Relaxed structures from a DFT study of Ga on C's site in SiC (F-43m)

They can include metastable forms, forms that only their symmetry keeps from distorting, and reference structures, such as a clean host or a free molecule. Many lattices were held, and may come from another functional.

A supercell with the defect (31 C, 1 Ga and 32 Si atoms, charge -1), relaxed in r2SCAN:
64
Lattice="0 8.7081 0 -8.7081 0 0 0 0 8.7081" pbc="T T T"
Si -4.329 4.379 0
Si -2.2 6.508 0
Ga -7.621 1.088 1.089
C -3.266 1.088 1.089
C -5.384 3.325 1.089
C -1.149 3.325 1.09
C -7.621 5.442 1.089
C -3.266 5.442 1.089
C -5.384 7.559 1.09
C -1.149 7.559 1.089
Si -4.352 2.181 2.179
Si -6.527 4.356 2.179
Si -2.2 4.379 2.175
Si -4.329 6.508 2.175
Si -0.002 6.531 2.179
Si -2.177 8.706 2.179
Si -0.139 2.318 2.316
Si -6.39 8.569 2.316
C -5.384 1.087 3.326
C -1.149 1.088 3.326
C -7.621 3.325 3.326
C -3.268 3.271 3.272
C -5.438 5.44 3.272
C -1.095 5.443 3.272
C -7.62 7.559 3.326
C -3.265 7.613 3.272
Si -4.329 0.002 4.377
Si -6.527 2.181 4.354
Si -2.2 2.177 4.377
Si -8.706 4.379 4.377
Si -4.353 4.355 4.353
Si -6.531 6.508 4.377
Si -2.176 6.532 4.353
Si -0.002 8.706 4.354
C -7.62 1.088 5.443
C -3.266 1.088 5.443
C -5.438 3.271 5.442
C -1.095 3.271 5.445
C -7.621 5.442 5.443
C -3.266 5.442 5.443
C -5.438 7.613 5.445
C -1.095 7.613 5.442
Si -2.2 0.002 6.506
Si -4.329 2.177 6.506
Si -0.002 2.181 6.529
Si -6.531 4.379 6.506
Si -2.176 4.355 6.53
Si -8.706 6.508 6.506
Si -4.353 6.532 6.53
Si -6.527 8.706 6.529
C -5.384 1.088 7.561
C -1.149 1.087 7.561
C -7.62 3.325 7.561
C -3.265 3.271 7.615
C -5.438 5.443 7.615
C -1.095 5.44 7.615
C -7.621 7.559 7.561
C -3.268 7.613 7.615
Si -6.39 2.318 8.567
Si -0.139 8.569 8.567
Si -2.177 2.181 8.705
Si -0.002 4.356 8.705
Si -6.527 6.531 8.705
Si -4.352 8.706 8.705

A supercell with the defect (107 C, 1 Ga and 108 Si atoms, charge -1), relaxed in r2SCAN:
216
Lattice="0 13.0622 0 -13.0622 0 0 0 0 13.0622" pbc="T T T"
Ga -11.975 1.087 1.09
C -7.62 1.088 1.089
C -3.266 1.089 1.088
C -9.729 3.333 1.089
C -5.443 3.268 1.089
C -1.158 3.335 1.089
C -11.974 5.443 1.089
C -7.595 5.468 1.088
C -3.292 5.468 1.089
C -9.794 7.619 1.089
C -5.443 7.62 1.089
C -1.091 7.62 1.089
C -11.974 9.796 1.088
C -7.594 9.771 1.089
C -3.291 9.771 1.088
C -9.727 11.904 1.089
C -1.156 11.906 1.087
C -5.443 11.971 1.089
Si -8.705 2.18 2.18
Si -4.353 2.179 2.179
Si -10.883 4.357 2.18
Si -6.528 4.36 2.179
Si -2.213 4.39 2.179
Si -8.702 6.534 2.179
Si -4.364 6.541 2.179
Si -0.002 6.531 2.179
Si -10.883 8.709 2.179
Si -6.521 8.698 2.179
Si -2.183 8.705 2.179
Si -8.672 10.849 2.179
Si -4.357 10.88 2.179
Si -0.002 10.883 2.179
Si -6.531 13.06 2.179
Si -2.179 13.06 2.179
Si -0.146 2.326 2.323
Si -10.737 12.916 2.323
C -9.727 1.088 3.335
C -5.443 1.088 3.268
C -1.156 1.09 3.333
C -11.975 3.335 3.335
C -7.613 3.27 3.271
C -3.278 3.275 3.275
C -9.792 5.45 3.271
C -5.444 5.448 3.27
C -1.098 5.455 3.275
C -11.974 7.62 3.268
C -7.614 7.619 3.27
C -3.271 7.621 3.27
C -9.788 9.784 3.275
C -5.442 9.791 3.27
C -1.093 9.79 3.27
C -11.972 11.906 3.333
C -7.608 11.965 3.275
C -3.272 11.969 3.27
Si -10.882 2.18 4.357
Si -6.527 2.179 4.36
Si -2.212 2.179 4.389
Si -8.707 4.356 4.356
Si -4.36 4.36 4.359
Si -0.002 4.39 4.39
Si -10.883 6.535 4.36
Si -6.531 6.531 4.357
Si -2.182 6.537 4.359
Si -8.702 8.702 4.359
Si -4.354 8.708 4.357
Si -0.001 8.705 4.36
Si -10.883 10.85 4.389
Si -6.525 10.88 4.359
Si -2.178 10.884 4.355
Si -8.672 13.061 4.39
Si -4.357 13.061 4.36
Si -0.002 13.06 4.356
C -11.974 1.089 5.443
C -5.443 3.27 5.448
C -7.617 5.445 5.445
C -3.27 5.446 5.447
C -9.792 7.619 5.448
C -5.443 7.62 5.445
C -1.093 7.621 5.448
C -7.616 9.793 5.447
C -3.268 9.795 5.445
C -5.442 11.969 5.448
C -1.093 11.969 5.449
C -7.594 1.088 5.469
C -3.291 1.089 5.468
C -9.792 3.27 5.45
C -1.098 3.275 5.455
C -11.974 5.468 5.469
C -11.973 9.771 5.468
C -9.787 11.965 5.455
Si -8.702 2.179 6.535
Si -4.364 2.179 6.541
Si -0.002 2.179 6.53
Si -10.883 4.36 6.535
Si -6.531 4.357 6.531
Si -2.182 4.36 6.537
Si -8.705 6.531 6.531
Si -4.356 6.533 6.533
Si -0.002 6.541 6.541
Si -10.883 8.698 6.541
Si -6.53 8.707 6.533
Si -2.18 8.708 6.531
Si -8.702 10.88 6.537
Si -4.354 10.882 6.531
Si -0.001 10.88 6.534
Si -10.883 13.06 6.53
Si -6.521 13.061 6.541
Si -2.183 13.061 6.534
C -9.794 1.088 7.62
C -5.443 1.088 7.62
C -1.091 1.088 7.62
C -11.974 3.268 7.62
C -7.615 3.27 7.619
C -3.271 3.27 7.62
C -9.792 5.448 7.619
C -5.443 5.445 7.62
C -1.093 5.448 7.621
C -11.974 7.62 7.62
C -7.617 7.619 7.62
C -3.268 7.62 7.62
C -9.792 9.791 7.62
C -5.443 9.794 7.62
C -1.093 9.791 7.619
C -11.974 11.971 7.62
C -7.614 11.969 7.621
C -3.271 11.969 7.619
Si -10.883 2.179 8.709
Si -6.521 2.179 8.698
Si -2.183 2.179 8.704
Si -8.703 4.359 8.703
Si -4.354 4.357 8.708
Si -0.002 4.36 8.705
Si -10.884 6.541 8.698
Si -6.53 6.533 8.707
Si -2.18 6.531 8.708
Si -8.705 8.708 8.708
Si -4.356 8.707 8.707
Si -0.002 8.698 8.698
Si -10.883 10.879 8.704
Si -6.531 10.882 8.708
Si -2.182 10.88 8.702
Si -8.702 13.06 8.705
Si -4.364 13.061 8.698
Si -0.002 13.06 8.708
C -11.974 1.088 9.797
C -7.595 1.089 9.772
C -3.292 1.088 9.771
C -9.788 3.274 9.785
C -5.442 3.27 9.792
C -1.094 3.27 9.79
C -7.616 5.446 9.793
C -3.268 5.445 9.794
C -11.974 5.468 9.772
C -9.792 7.62 9.792
C -5.443 7.619 9.794
C -1.093 7.619 9.791
C -11.974 9.771 9.771
C -7.617 9.794 9.794
C -3.27 9.793 9.793
C -9.792 11.969 9.79
C -5.444 11.969 9.791
C -1.098 11.965 9.785
Si -0.002 10.849 10.849
Si -2.213 13.061 10.849
Si -8.673 2.179 10.85
Si -4.358 2.179 10.879
Si -0.003 2.18 10.882
Si -10.884 4.389 10.85
Si -6.526 4.359 10.88
Si -2.179 4.356 10.884
Si -8.703 6.537 10.88
Si -4.354 6.531 10.882
Si -0.002 6.534 10.879
Si -10.883 8.704 10.879
Si -6.531 8.708 10.882
Si -2.182 8.702 10.88
Si -8.707 10.884 10.884
Si -4.36 10.88 10.88
Si -10.883 13.059 10.882
Si -6.528 13.06 10.879
C -9.729 1.088 11.906
C -1.158 1.088 11.904
C -11.974 3.333 11.906
C -11.975 11.904 11.904
C -5.443 1.088 11.972
C -7.608 3.274 11.965
C -3.273 3.27 11.969
C -5.442 5.448 11.969
C -1.094 5.45 11.969
C -9.788 5.454 11.965
C -11.974 7.619 11.972
C -7.615 7.62 11.969
C -3.271 7.619 11.969
C -9.792 9.789 11.969
C -5.443 9.791 11.969
C -1.098 9.784 11.965
C -7.613 11.969 11.969
C -3.278 11.965 11.965
Si -10.739 2.323 12.916
Si -0.146 12.916 12.914
Si -6.532 2.179 13.06
Si -2.18 2.18 13.059
Si -8.673 4.389 13.061
Si -4.358 4.36 13.06
Si -0.003 4.357 13.06
Si -10.883 6.53 13.06
Si -6.521 6.541 13.061
Si -2.183 6.535 13.06
Si -8.702 8.704 13.06
Si -4.364 8.698 13.06
Si -0.002 8.709 13.06
Si -10.882 10.882 13.059
Si -6.527 10.879 13.06
Si -2.212 10.85 13.06
Si -8.705 13.059 13.06
Si -4.353 13.06 13.06

A supercell with the defect (31 C, 1 Ga and 32 Si atoms, charge -1), relaxed in HSE06 with r2SCAN's correction to the forces for the k-mesh:
64
Lattice="0 8.6873 0 -8.6873 0 0 0 0 8.6873" pbc="T T T"
Si -4.318 4.369 -0.001
Si -2.196 6.492 -0.001
Ga -7.602 1.085 1.087
C -3.259 1.085 1.087
C -5.369 3.318 1.087
C -1.148 3.318 1.087
C -7.602 5.429 1.087
C -3.259 5.429 1.087
C -5.37 7.539 1.087
C -1.148 7.54 1.087
Si -4.342 2.175 2.173
Si -6.512 4.345 2.173
Si -2.196 4.369 2.171
Si -4.318 6.492 2.171
Si -0.001 6.516 2.173
Si -2.171 8.686 2.173
Si -0.144 2.318 2.316
Si -6.37 8.544 2.316
C -5.37 1.085 3.32
C -1.148 1.085 3.32
C -7.602 3.318 3.32
C -3.26 3.262 3.264
C -5.425 5.427 3.264
C -1.093 5.43 3.264
C -7.602 7.54 3.32
C -3.257 7.595 3.264
Si -6.512 2.175 4.343
Si -4.343 4.344 4.343
Si -2.171 6.517 4.343
Si -0.001 8.686 4.343
Si -4.318 0.001 4.368
Si -2.196 2.172 4.367
Si -8.686 4.369 4.368
Si -6.515 6.492 4.367
C -7.602 1.085 5.431
C -3.259 1.085 5.43
C -5.425 3.262 5.429
C -1.093 3.262 5.432
C -7.602 5.429 5.43
C -3.259 5.429 5.431
C -5.425 7.595 5.432
C -1.093 7.595 5.429
Si -2.196 0.001 6.49
Si -4.318 2.172 6.49
Si -0.002 2.175 6.514
Si -2.171 4.344 6.515
Si -6.515 4.369 6.49
Si -8.686 6.492 6.49
Si -4.343 6.517 6.515
Si -6.512 8.686 6.514
C -5.369 1.085 7.541
C -1.148 1.085 7.541
C -7.603 3.318 7.541
C -7.602 7.539 7.541
C -3.257 3.262 7.597
C -5.425 5.43 7.597
C -1.093 5.427 7.597
C -3.26 7.595 7.597
Si -6.369 2.319 8.541
Si -0.144 8.544 8.541
Si -2.171 2.175 8.684
Si -0.001 4.345 8.684
Si -6.512 6.516 8.684
Si -4.342 8.686 8.684

A supercell with the defect (31 C, 1 Ga and 32 Si atoms, charge -1), relaxed in PBEsol with r2SCAN's correction to the forces for the k-mesh:
64
Lattice="0 8.7165 0 -8.7165 0 0 0 0 8.7165" pbc="T T T"
Ga -7.627 1.09 1.09
C -3.27 1.088 1.091
C -5.389 3.327 1.092
C -1.151 3.328 1.089
C -7.628 5.447 1.091
C -3.27 5.447 1.09
C -5.389 7.565 1.089
C -1.15 7.567 1.092
Si -4.358 2.182 2.181
Si -6.534 4.359 2.181
Si -2.203 4.384 2.178
Si -4.333 6.514 2.178
Si -0.002 6.539 2.181
Si -2.178 8.715 2.181
Si -0.145 2.327 2.324
Si -6.39 8.572 2.324
C -5.389 1.09 3.33
C -1.15 1.087 3.329
C -7.627 3.328 3.33
C -3.271 3.273 3.275
C -5.443 5.445 3.275
C -1.096 5.449 3.275
C -7.629 7.567 3.329
C -3.268 7.621 3.275
Si -4.333 0.001 4.382
Si -6.534 2.182 4.358
Si -2.202 2.18 4.382
Si -8.715 4.384 4.382
Si -4.357 4.359 4.357
Si -6.536 6.514 4.382
Si -2.178 6.539 4.357
Si -0.002 8.715 4.357
C -7.628 1.088 5.449
C -3.27 1.089 5.449
C -5.444 3.273 5.448
C -7.627 5.447 5.449
C -3.27 5.447 5.449
C -1.096 7.621 5.447
C -1.096 3.273 5.45
C -5.443 7.621 5.45
Si -2.203 0.001 6.512
Si -4.333 2.18 6.512
Si -0.002 2.182 6.537
Si -6.536 4.383 6.512
Si -2.178 4.359 6.537
Si -8.715 6.513 6.512
Si -4.358 6.538 6.537
Si -6.534 8.715 6.537
C -5.389 1.087 7.568
C -1.151 1.09 7.568
C -7.629 3.327 7.568
C -3.268 3.273 7.623
C -5.444 5.448 7.623
C -1.096 5.445 7.623
C -7.627 7.565 7.568
C -3.271 7.621 7.623
Si -6.389 2.328 8.568
Si -0.145 8.572 8.569
Si -2.178 2.182 8.713
Si -4.333 4.383 8.715
Si -0.002 4.359 8.713
Si -6.534 6.538 8.713
Si -2.202 6.514 8.716
Si -4.358 8.715 8.713
